Relaxed structures: InGaAl3N5

One point defect at a time was put into InGaAl3N5: In-on-Al antisite (site 1 of 3); Al vacancy (site 2 of 3); Ga-on-In antisite. The perfect cell has 50 atoms. Its lattice was held, and the atoms relaxed.

InGaAl3N5 (Imm2), relaxed in HSE06:
{"group": "Imm2", "cell": {"a": 3.189, "b": 3.189, "c": 22.588}, "sites": [["Al", "2a", 0, 0, 0.201], ["Al", "2a", 0, 0, 0.3933], ["Al", "2a", 0, 0, 0.6081], ["Ga", "2a", 0, 0, 0.797], ["In", "2a", 0, 0, 0.0006], ["N", "2b", 0, 0.5, 0.0625], ["N", "2b", 0, 0.5, 0.2469], ["N", "2b", 0, 0.5, 0.4388], ["N", "2b", 0, 0.5, 0.6546], ["N", "2b", 0, 0.5, 0.8472]]}

InGaAl3N5 (Imm2), relaxed in PBEsol:
{"group": "Imm2", "cell": {"a": 3.195, "b": 3.195, "c": 22.615}, "sites": [["Al", "2a", 0, 0, 0.2011], ["Al", "2a", 0, 0, 0.3932], ["Al", "2a", 0, 0, 0.6081], ["Ga", "2a", 0, 0, 0.7971], ["In", "2a", 0, 0, 0.0006], ["N", "2b", 0, 0.5, 0.0626], ["N", "2b", 0, 0.5, 0.247], ["N", "2b", 0, 0.5, 0.4386], ["N", "2b", 0, 0.5, 0.6547], ["N", "2b", 0, 0.5, 0.8471]]}

InGaAl3N5 (Imm2), relaxed in r2SCAN+D3(BJ)-ATM:
{"group": "Imm2", "cell": {"a": 3.183, "b": 3.183, "c": 22.598}, "sites": [["Al", "2a", 0, 0, 0.2011], ["Al", "2a", 0, 0, 0.393], ["Al", "2a", 0, 0, 0.6083], ["Ga", "2a", 0, 0, 0.797], ["In", "2a", 0, 0, 0.0006], ["N", "2b", 0, 0.5, 0.0629], ["N", "2b", 0, 0.5, 0.2469], ["N", "2b", 0, 0.5, 0.4383], ["N", "2b", 0, 0.5, 0.6548], ["N", "2b", 0, 0.5, 0.8471]]}

A neutral In-on-Al antisite (site 1 of 3) in InGaAl3N5 (Imm2), 50-atom cell, relaxed in HSE06:
50
Lattice="-6.3774 3.1888 0 -3.1887 -6.3775 0 4.783 1.5944 11.294" pbc="T T T"
In -6.377 -3.189 0.02
In -9.527 -3.172 0.062
In -3.228 -3.205 0.062
In -6.351 -0.021 0.059
In -3.215 0.021 0.059
N -6.37 -1.614 1.44
N -3.191 -1.591 1.426
N -6.375 1.591 1.426
N -3.196 1.614 1.44
N -3.189 -4.783 1.463
Al -1.594 -1.594 2.445
Al -1.589 -4.786 2.458
Al -4.782 -1.599 2.456
Al -4.784 1.599 2.456
Al -1.6 1.597 2.458
N -4.787 -3.186 3.5
N -1.591 -3.188 3.487
N -4.783 0 3.493
N -1.598 0 3.487
N -4.779 3.186 3.5
Al -3.189 -3.181 4.52
Al -0.003 -3.195 4.525
Al -3.185 0.006 4.525
Al 0 -0.007 4.52
Al -3.189 3.189 4.541
N -3.172 -1.582 5.545
N -0.016 -1.607 5.545
N 0 1.594 5.522
N -6.373 -1.595 5.572
N -3.193 1.595 5.572
Ga -1.613 -4.762 6.662
Ga -4.756 -1.579 6.669
Ga -1.594 -1.594 6.689
Ga -4.81 1.579 6.669
Ga -1.576 1.573 6.662
N 1.432 0.007 7.727
N -1.432 3.182 7.727
N -1.551 -3.189 7.825
N -4.783 0 7.831
N -1.638 0 7.825
Al -3.13 -3.211 8.871
Al 0.017 -3.126 8.891
Al -3.206 -0.063 8.891
Al -0.059 0.023 8.871
In -3.189 3.189 8.895
N -3.188 -1.651 9.913
N 0 -1.537 9.913
N 0 1.594 9.914
N -3.197 1.406 10.043
N 3.197 1.783 10.043

A neutral In-on-Al antisite (site 1 of 3) in InGaAl3N5 (Imm2), 50-atom cell, relaxed in PBEsol:
50
Lattice="-6.39 3.1951 0 -3.195 -6.3903 0 4.7925 1.5976 11.3077" pbc="T T T"
In -6.39 -3.195 0.021
In -9.545 -3.179 0.062
In -3.235 -3.211 0.062
In -6.364 -0.02 0.058
In -3.221 0.02 0.058
N -6.384 -1.616 1.443
N -3.198 -1.594 1.43
N -6.388 1.594 1.43
N -3.201 1.616 1.443
N -3.195 -4.793 1.465
Al -1.598 -1.598 2.448
Al -1.593 -4.796 2.463
Al -4.792 -1.602 2.459
Al -4.793 1.602 2.459
Al -1.602 1.601 2.463
N -4.795 -3.191 3.506
N -1.592 -3.194 3.491
N -4.793 0 3.498
N -1.603 -0.001 3.491
N -4.79 3.191 3.506
Al -3.193 -3.19 4.527
Al -0.003 -3.201 4.533
Al -3.192 0.006 4.533
Al -0.002 -0.005 4.527
Al -3.195 3.195 4.546
N 0 1.598 5.534
N -6.384 -1.599 5.579
N -3.179 -1.588 5.552
N -0.016 -1.607 5.552
N -3.201 1.599 5.579
Ga -1.614 -4.77 6.67
Ga -4.766 -1.58 6.677
Ga -1.598 -1.598 6.696
Ga -4.819 1.58 6.677
Ga -1.581 1.574 6.67
N 1.435 0.007 7.733
N -1.435 3.188 7.733
N -1.555 -3.194 7.833
N -4.793 0 7.841
N -1.64 -0.001 7.833
Al -3.137 -3.218 8.88
Al 0.016 -3.131 8.899
Al -3.211 -0.064 8.899
Al -0.058 0.023 8.88
In -3.195 3.195 8.905
N -3.194 -1.655 9.924
N -0.001 -1.54 9.924
N 0 1.598 9.924
N -3.203 1.407 10.054
N 3.203 1.788 10.054

A neutral In-on-Al antisite (site 1 of 3) in InGaAl3N5 (Imm2), 50-atom cell, relaxed in r2SCAN:
50
Lattice="-6.3806 3.1904 0 -3.1903 -6.3808 0 4.7854 1.5952 11.3252" pbc="T T T"
In -6.381 -3.19 0.02
In -9.529 -3.174 0.062
In -3.232 -3.207 0.062
In -6.354 -0.02 0.058
In -3.217 0.02 0.058
N -3.193 -1.592 1.438
N -6.377 1.592 1.438
N -3.19 -4.786 1.474
N -6.374 -1.614 1.45
N -3.197 1.614 1.45
Al -1.59 -4.788 2.47
Al -4.786 -1.599 2.467
Al -1.595 -1.595 2.455
Al -4.785 1.599 2.467
Al -1.6 1.597 2.47
N -4.788 -3.187 3.512
N -1.591 -3.189 3.499
N -4.785 0 3.506
N -1.6 -0.001 3.499
N -4.783 3.187 3.512
Al -3.189 -3.185 4.535
Al -0.003 -3.196 4.54
Al -3.187 0.005 4.54
Al -0.001 -0.005 4.535
Al -3.19 3.19 4.553
N 0 1.595 5.54
N -6.375 -1.597 5.584
N -3.175 -1.585 5.558
N -0.016 -1.605 5.558
N -3.196 1.597 5.584
Ga -1.612 -4.763 6.679
Ga -4.758 -1.578 6.687
Ga -1.595 -1.595 6.705
Ga -4.813 1.578 6.687
Ga -1.579 1.572 6.679
N 1.429 0.007 7.745
N -1.429 3.183 7.745
N -1.554 -3.189 7.846
N -1.637 -0.001 7.846
N -4.785 0 7.855
Al -3.132 -3.213 8.891
Al 0.016 -3.126 8.91
Al -3.206 -0.065 8.91
Al -0.058 0.023 8.891
In -3.19 3.19 8.917
N -3.189 -1.654 9.932
N -0.002 -1.537 9.932
N 0 1.595 9.932
N -3.199 1.399 10.067
N 3.199 1.791 10.067

A neutral In-on-Al antisite (site 1 of 3) in InGaAl3N5 (Imm2), 50-atom cell, relaxed in r2SCAN+D3(BJ)-ATM:
50
Lattice="-6.3666 3.1834 0 -3.1833 -6.3668 0 4.775 1.5917 11.299" pbc="T T T"
In -6.367 -3.183 0.019
In -9.508 -3.167 0.062
In -3.226 -3.2 0.062
In -6.34 -0.02 0.058
In -3.21 0.02 0.058
N -6.361 -1.611 1.448
N -3.186 -1.588 1.436
N -6.364 1.588 1.436
N -3.189 1.611 1.448
N -3.183 -4.775 1.471
Al -1.587 -4.777 2.465
Al -4.776 -1.596 2.463
Al -1.592 -1.592 2.452
Al -4.774 1.596 2.463
Al -1.596 1.594 2.465
N -4.778 -3.18 3.505
N -1.587 -3.182 3.493
N -4.775 0 3.497
N -1.596 -0.001 3.493
N -4.771 3.18 3.505
Al -3.183 -3.177 4.525
Al -0.003 -3.189 4.529
Al -3.181 0.006 4.529
Al -0.001 -0.006 4.525
Al -3.183 3.183 4.544
N -3.167 -1.58 5.546
N -0.016 -1.603 5.546
N 0 1.592 5.525
N -6.362 -1.592 5.573
N -3.188 1.592 5.573
Ga -1.61 -4.752 6.664
Ga -4.748 -1.576 6.67
Ga -1.592 -1.592 6.689
Ga -4.802 1.576 6.67
Ga -1.573 1.569 6.664
N 1.425 0.007 7.726
N -1.425 3.176 7.726
N -1.547 -3.182 7.827
N -4.775 0 7.834
N -1.636 -0.002 7.827
Al -3.124 -3.207 8.867
Al 0.017 -3.118 8.889
Al -3.2 -0.065 8.889
Al -0.06 0.024 8.867
In -3.183 3.183 8.896
N -3.181 -1.652 9.908
N -0.002 -1.532 9.908
N 0 1.592 9.908
N -3.192 1.396 10.043
N 3.192 1.788 10.043

A neutral Al vacancy (site 2 of 3) in InGaAl3N5 (Imm2), 50-atom cell, spin-polarized, relaxed in HSE06:
49
Lattice="-6.3774 3.1888 0 -3.1887 -6.3775 0 4.783 1.5944 11.294" pbc="T T T"
In -6.377 -3.189 0.016
In -3.191 -3.187 0.01
In -6.38 -0.002 0.002
In -3.186 0.002 0.002
In 0.002 -0.002 0.01
N -3.189 -4.783 1.395
N -6.377 -1.59 1.399
N -3.188 -1.587 1.396
N -6.378 1.587 1.396
N -3.189 1.59 1.399
Al -1.583 -4.759 2.429
Al -4.796 -1.581 2.425
Al -1.594 -1.594 2.423
Al -4.77 1.581 2.425
Al -1.606 1.57 2.429
N -4.581 -3.193 3.356
N -4.985 3.193 3.356
N -1.568 -3.178 3.483
N -4.783 0 3.478
N -1.62 -0.011 3.483
Al 0.012 -3.135 4.514
Al -3.2 -0.054 4.514
Al -3.145 -3.202 4.555
Al -0.044 0.013 4.555
N -3.181 -1.623 5.587
N -0.008 -1.566 5.587
N 0 1.594 5.591
N -6.373 -1.373 5.724
N -3.193 1.373 5.724
Ga -4.755 -1.606 6.725
Ga -1.594 -1.594 6.726
Ga 1.566 -1.583 6.725
Ga -1.576 1.606 6.729
Ga 1.576 1.583 6.729
N -1.602 -3.185 7.859
N -4.783 0 7.862
N -1.587 -0.004 7.859
N 1.592 0 7.852
N -1.592 3.189 7.852
Al -3.189 -3.186 8.894
Al -0.002 -3.192 8.887
Al -3.186 0.003 8.887
Al 0.001 -0.003 8.894
Al -3.189 3.189 8.883
N -3.187 -1.592 9.913
N -0.002 -1.597 9.913
N -3.191 1.597 9.907
N 0 1.594 9.91
N 3.191 1.591 9.907

A neutral Al vacancy (site 2 of 3) in InGaAl3N5 (Imm2), 50-atom cell, spin-polarized, relaxed in PBEsol:
49
Lattice="-6.39 3.1951 0 -3.195 -6.3903 0 4.7925 1.5976 11.3077" pbc="T T T"
In -6.39 -3.195 0.017
In -3.196 -3.192 0.008
In -6.392 -0.004 0.001
In -3.193 0.004 0.001
In 0.001 -0.004 0.008
N -3.195 -4.793 1.398
N -6.389 -1.593 1.404
N -3.193 -1.591 1.399
N -6.392 1.591 1.399
N -3.196 1.593 1.404
Al -1.585 -4.771 2.438
Al -4.804 -1.587 2.433
Al -1.598 -1.598 2.431
Al -4.781 1.587 2.433
Al -1.61 1.576 2.438
N -4.581 -3.2 3.354
N -5.004 3.2 3.354
N -1.568 -3.184 3.49
N -4.793 0 3.485
N -1.627 -0.011 3.49
Al 0.014 -3.149 4.532
Al -3.209 -0.046 4.532
Al -3.153 -3.209 4.56
Al -0.042 0.014 4.56
N -3.188 -1.627 5.601
N -0.007 -1.568 5.601
N 0 1.598 5.603
N -6.385 -1.383 5.733
N -3.2 1.383 5.733
Ga -1.607 -4.805 6.728
Ga -4.775 -1.612 6.726
Ga -1.598 -1.598 6.733
Ga 1.58 -1.583 6.726
Ga -1.588 1.61 6.728
N -1.606 -3.19 7.867
N -4.793 0 7.871
N -1.589 -0.005 7.867
N 1.595 0.001 7.86
N -1.595 3.194 7.86
Al -3.199 -3.194 8.901
Al -0.005 -3.197 8.895
Al -3.19 0.001 8.895
Al 0.004 -0.001 8.901
Al -3.195 3.195 8.889
N -3.192 -1.596 9.921
N -0.003 -1.599 9.921
N -3.198 1.6 9.914
N 0 1.598 9.919
N 3.198 1.595 9.914

A neutral Al vacancy (site 2 of 3) in InGaAl3N5 (Imm2), 50-atom cell, spin-polarized, relaxed in r2SCAN:
49
Lattice="-6.3806 3.1904 0 -3.1903 -6.3808 0 4.7854 1.5952 11.3252" pbc="T T T"
In -6.381 -3.19 0.016
In -3.192 -3.188 0.009
In -6.383 -0.003 0.001
In -3.188 0.003 0.001
In 0.002 -0.003 0.009
N -3.19 -4.786 1.407
N -6.38 -1.591 1.413
N -3.189 -1.588 1.408
N -6.382 1.588 1.408
N -3.191 1.591 1.413
Al -1.583 -4.762 2.442
Al -4.797 -1.582 2.438
Al -1.595 -1.595 2.436
Al -4.774 1.582 2.438
Al -1.607 1.571 2.442
N -4.576 -3.195 3.365
N -4.994 3.195 3.365
N -1.568 -3.18 3.497
N -4.785 0 3.492
N -1.622 -0.011 3.497
Al 0.012 -3.141 4.533
Al -3.203 -0.049 4.533
Al -3.147 -3.203 4.571
Al -0.043 0.013 4.571
N -3.183 -1.623 5.603
N -0.008 -1.568 5.603
N 0 1.595 5.607
N -6.376 -1.377 5.74
N -3.195 1.377 5.74
Ga -4.762 -1.608 6.739
Ga -1.595 -1.595 6.743
Ga 1.571 -1.582 6.739
Ga -1.581 1.608 6.742
Ga 1.581 1.582 6.742
N -1.603 -3.187 7.878
N -4.785 0 7.881
N -1.588 -0.004 7.878
N 1.592 0 7.872
N -1.592 3.19 7.872
Al -3.192 -3.188 8.912
Al -0.003 -3.193 8.906
Al -3.187 0.002 8.906
Al 0.001 -0.002 8.912
Al -3.19 3.19 8.901
N -3.188 -1.593 9.931
N -0.003 -1.597 9.931
N -3.193 1.598 9.925
N 0 1.595 9.928
N 3.193 1.593 9.925

A neutral Al vacancy (site 2 of 3) in InGaAl3N5 (Imm2), 50-atom cell, spin-polarized, relaxed in r2SCAN+D3(BJ)-ATM:
49
Lattice="-6.3666 3.1834 0 -3.1833 -6.3668 0 4.775 1.5917 11.299" pbc="T T T"
In -6.367 -3.183 0.016
In -3.186 -3.181 0.01
In -6.369 -0.002 0.002
In -3.181 0.002 0.002
In 0.002 -0.002 0.01
N -3.183 -4.775 1.407
N -6.367 -1.587 1.41
N -3.183 -1.585 1.406
N -6.367 1.585 1.406
N -3.183 1.587 1.41
Al -1.579 -4.752 2.439
Al -4.788 -1.579 2.434
Al -1.592 -1.592 2.432
Al -4.761 1.579 2.434
Al -1.605 1.568 2.439
N -4.573 -3.188 3.362
N -4.977 3.188 3.362
N -1.566 -3.173 3.49
N -4.775 0 3.484
N -1.617 -0.011 3.49
Al 0.012 -3.136 4.522
Al -3.195 -0.048 4.522
Al -3.142 -3.196 4.561
Al -0.042 0.012 4.561
N -3.175 -1.618 5.59
N -0.008 -1.566 5.59
N 0 1.592 5.594
N -6.362 -1.381 5.721
N -3.188 1.381 5.721
Ga -4.752 -1.606 6.722
Ga -1.592 -1.592 6.727
Ga 1.569 -1.578 6.722
Ga -1.578 1.606 6.725
Ga 1.578 1.578 6.725
N -1.598 -3.181 7.858
N -4.775 0 7.86
N -1.585 -0.003 7.858
N 1.589 0 7.853
N -1.589 3.183 7.853
Al -3.184 -3.182 8.891
Al -0.003 -3.186 8.884
Al -3.181 0.003 8.884
Al 0.001 -0.002 8.891
Al -3.183 3.183 8.881
N -3.181 -1.59 9.907
N -0.003 -1.594 9.907
N -3.186 1.594 9.902
N 0 1.592 9.905
N 3.186 1.589 9.902

A neutral Ga-on-In antisite in InGaAl3N5 (Imm2), 50-atom cell, relaxed in HSE06:
50
Lattice="-6.3774 3.1888 0 -3.1887 -6.3775 0 4.783 1.5944 11.294" pbc="T T T"
In -6.414 -3.178 0.02
In -3.199 -3.225 0.008
In -6.367 0.036 0.008
In -3.152 -0.011 0.02
Ga 0 0 0.014
N -3.19 -4.895 1.309
N -6.376 1.706 1.309
N -6.377 -1.57 1.402
N -3.189 -1.618 1.402
N -3.189 1.594 1.406
Al -1.607 -4.798 2.401
Al -4.783 -1.594 2.425
Al -1.582 -1.579 2.401
Al -4.795 1.617 2.405
Al -1.582 1.572 2.405
N -4.772 -3.203 3.467
N -1.594 -3.189 3.452
N -4.794 0.014 3.467
N -1.591 -0.004 3.484
N -4.786 3.193 3.484
Al -3.183 -3.189 4.527
Al -0.005 -3.188 4.527
Al -3.192 0.005 4.527
Al 0 0 4.542
Al -3.185 3.184 4.527
N -6.379 -1.594 5.572
N -3.187 -1.594 5.572
N -0.001 -1.596 5.584
N -3.189 1.594 5.579
N 0.001 1.596 5.584
Ga -1.594 -4.777 6.724
Ga -4.783 -1.594 6.709
Ga -1.595 -1.6 6.724
Ga -4.779 1.598 6.724
Ga -1.599 1.59 6.724
N -1.594 -3.189 7.884
N -4.788 -0.003 7.851
N -1.609 -0.011 7.868
N 1.609 0.011 7.868
N -1.59 3.191 7.851
Al -3.203 -3.177 8.922
Al 0.015 -3.201 8.922
Al -3.212 -0.012 8.918
Al 0 0 8.898
Al -3.166 3.201 8.918
N -0.024 -1.594 9.92
N -3.189 1.594 9.915
N 0.024 1.594 9.92
N -3.301 -1.593 10.012
N 3.301 1.593 10.012

A neutral Ga-on-In antisite in InGaAl3N5 (Imm2), 50-atom cell, relaxed in PBEsol:
50
Lattice="-6.39 3.1951 0 -3.195 -6.3903 0 4.7925 1.5976 11.3077" pbc="T T T"
In -6.426 -3.185 0.019
In -3.205 -3.231 0.008
In -6.38 0.036 0.008
In -3.159 -0.01 0.019
Ga 0 0 0.013
N -3.196 -4.909 1.312
N -6.389 1.714 1.312
N -6.39 -1.575 1.404
N -3.195 -1.62 1.404
N -3.195 1.598 1.41
Al -1.611 -4.806 2.404
Al -4.793 -1.598 2.428
Al -1.584 -1.584 2.404
Al -4.806 1.62 2.408
Al -1.584 1.575 2.408
N -4.785 -3.209 3.471
N -1.598 -3.195 3.459
N -4.8 0.014 3.471
N -1.593 -0.005 3.488
N -4.797 3.2 3.488
Al -3.192 -3.196 4.532
Al -0.003 -3.194 4.532
Al -3.197 0.004 4.535
Al -3.193 3.191 4.535
Al 0 0 4.551
N -6.392 -1.595 5.58
N -3.193 -1.6 5.58
N -0.002 -1.601 5.594
N -3.195 1.598 5.587
N 0.002 1.601 5.594
Ga -1.596 -4.789 6.733
Ga -4.793 -1.598 6.717
Ga -1.599 -1.601 6.733
Ga -4.788 1.602 6.732
Ga -1.602 1.593 6.732
N -1.598 -3.195 7.89
N -4.799 -0.002 7.858
N -1.613 -0.01 7.878
N 1.613 0.01 7.878
N -1.591 3.197 7.858
Al -3.209 -3.182 8.932
Al 0.014 -3.208 8.932
Al -3.219 -0.013 8.928
Al 0 0 8.907
Al -3.171 3.208 8.928
N -0.023 -1.597 9.93
N -3.195 1.598 9.925
N 0.023 1.597 9.93
N -3.31 -1.597 10.021
N 3.31 1.597 10.021

A neutral Ga-on-In antisite in InGaAl3N5 (Imm2), 50-atom cell, relaxed in r2SCAN:
50
Lattice="-6.3806 3.1904 0 -3.1903 -6.3808 0 4.7854 1.5952 11.3252" pbc="T T T"
In -6.417 -3.18 0.02
In -3.2 -3.227 0.007
In -6.371 0.036 0.007
In -3.154 -0.01 0.02
Ga 0 0 0.013
N -3.191 -4.902 1.319
N -6.38 1.711 1.319
N -6.38 -1.572 1.414
N -3.191 -1.618 1.414
N -3.19 1.595 1.419
Al -1.607 -4.8 2.412
Al -4.785 -1.595 2.436
Al -1.583 -1.581 2.412
Al -4.798 1.618 2.416
Al -1.583 1.573 2.416
N -4.777 -3.204 3.48
N -1.595 -3.19 3.467
N -4.793 0.014 3.48
N -1.591 -0.004 3.495
N -4.79 3.195 3.495
Al -3.187 -3.191 4.54
Al -0.003 -3.189 4.54
Al -3.192 0.004 4.542
Al -3.189 3.187 4.542
Al 0 0 4.557
N -6.382 -1.593 5.586
N -3.189 -1.597 5.586
N -0.002 -1.598 5.598
N -3.19 1.595 5.592
N 0.002 1.598 5.598
Ga -1.594 -4.781 6.743
Ga -4.785 -1.595 6.726
Ga -1.596 -1.599 6.743
Ga -4.781 1.599 6.741
Ga -1.599 1.592 6.741
N -1.595 -3.19 7.903
N -4.791 -0.003 7.872
N -1.61 -0.01 7.89
N 1.61 0.01 7.89
N -1.59 3.193 7.872
Al -3.205 -3.179 8.942
Al 0.015 -3.202 8.942
Al -3.214 -0.012 8.938
Al 0 0 8.918
Al -3.166 3.202 8.938
N -0.023 -1.594 9.939
N -3.19 1.595 9.933
N 0.023 1.594 9.939
N -3.306 -1.595 10.033
N 3.306 1.595 10.033

A neutral Ga-on-In antisite in InGaAl3N5 (Imm2), 50-atom cell, relaxed in r2SCAN+D3(BJ)-ATM:
50
Lattice="-6.3666 3.1834 0 -3.1833 -6.3668 0 4.775 1.5917 11.299" pbc="T T T"
In -6.403 -3.173 0.02
In -3.193 -3.219 0.007
In -6.357 0.036 0.007
In -3.147 -0.01 0.02
Ga 0 0 0.014
N -3.184 -4.89 1.316
N -6.366 1.706 1.316
N -6.367 -1.568 1.411
N -3.183 -1.615 1.411
N -3.183 1.592 1.416
Al -1.605 -4.791 2.408
Al -4.775 -1.592 2.432
Al -1.579 -1.575 2.408
Al -4.788 1.615 2.411
Al -1.579 1.569 2.411
N -4.765 -3.197 3.472
N -1.592 -3.183 3.456
N -4.785 0.014 3.472
N -1.589 -0.003 3.489
N -4.777 3.187 3.489
Al -3.178 -3.185 4.53
Al -0.005 -3.182 4.53
Al -3.187 0.004 4.532
Al 0 0 4.545
Al -3.18 3.179 4.532
N -6.367 -1.59 5.573
N -3.183 -1.594 5.573
N -0.003 -1.593 5.586
N -3.183 1.592 5.58
N 0.003 1.593 5.586
Ga -1.59 -4.769 6.726
Ga -4.775 -1.592 6.711
Ga -1.593 -1.598 6.726
Ga -4.771 1.596 6.725
Ga -1.596 1.587 6.725
N -1.592 -3.183 7.887
N -4.779 -0.002 7.852
N -1.607 -0.011 7.871
N 1.607 0.011 7.871
N -1.588 3.185 7.852
Al -3.199 -3.171 8.92
Al 0.016 -3.196 8.92
Al -3.207 -0.013 8.917
Al 0 0 8.895
Al -3.16 3.196 8.917
N -0.024 -1.592 9.915
N -3.183 1.592 9.91
N 0.024 1.592 9.915
N -3.298 -1.591 10.01
N 3.298 1.591 10.01
